Computed properties of Mg4Sn3Se5Te2 (R3m)

Mg4Sn3Se5Te2 was modelled from Pb4Sn3Se5Te2 (R3m; itself made from PbSe by substitution) by replacing Pb by Mg.

PBEsol: plane-wave DFT (VASP), gave the structure
HSE06: hybrid DFT (VASP), at the PBEsol geometry
SevenNet-l3i5: machine-learned potential, relaxed for itself
r2SCAN: meta-GGA DFT (VASP), at the PBEsol geometry

Computing times, on virtual CPUs of a shared Intel Xeon server
Method | k-points | One run
PBEsol (VASP) | 8×8×8 | 3.2 min on 8 CPUs
r2SCAN (VASP) | 8×8×8 | 8.8 min on 8 CPUs
HSE06 (VASP) | 4×4×4 | 33 min on 16 CPUs
SevenNet-l3i5 | n/a | under 1 s on 1 CPU
One run is the wall time to compute the 14-atom cell from scratch, at fixed geometry with those k-points, plus any analysis of its bands, orbitals and charges, which differs between methods. Semilocal runs correct the energies, forces and stresses of HSE06 (VASP) for a coarse k-mesh, and a single run's time leaves them out.

Spin-orbit coupling is left out of the properties listed below, though the crystal holds Te. The HSE06 k-mesh is coarse, which can put its gap about 0.1 eV off.

Property | Method and value
Band gap (eV) | PBEsol gives 0.19, HSE06 gives 0.53, r2SCAN gives 0.37
Formation energy (eV/atom) | PBEsol gives −0.776, SevenNet-l3i5 gives −0.746
Volume per atom (Å³) | PBEsol gives 24.47, SevenNet-l3i5 gives 25.42
Bulk modulus (GPa) | SevenNet-l3i5 gives 50
Harmonic-mean electron mass (m_e) | r2SCAN gives 0.261
Harmonic-mean hole mass (m_e) | r2SCAN gives 0.43

At 0 K, SevenNet-l3i5 finds no imaginary vibration in a supercell of 56 atoms.

The crystal is trigonal, R3m (No. 160, hexagonal axes), with a = 4.094 Å, c = 70.789 Å. Its sites are Se 3a (0, 0, 0.6414), 3a (0, 0, 0.9326), 3a (0, 0, 0.2144), 3a (0, 0, 0.5063), 3a (0, 0, 0.0656); Sn 3a (0, 0, 0.5736), 3a (0, 0, 0.1472), 3a (0, 0, 0.4245); Te 3a (0, 0, 0.7859), 3a (0, 0, 0.3539); Mg 3a (0, 0, 0.9961), 3a (0, 0, 0.2866), 3a (0, 0, 0.8604), 3a (0, 0, 0.7116).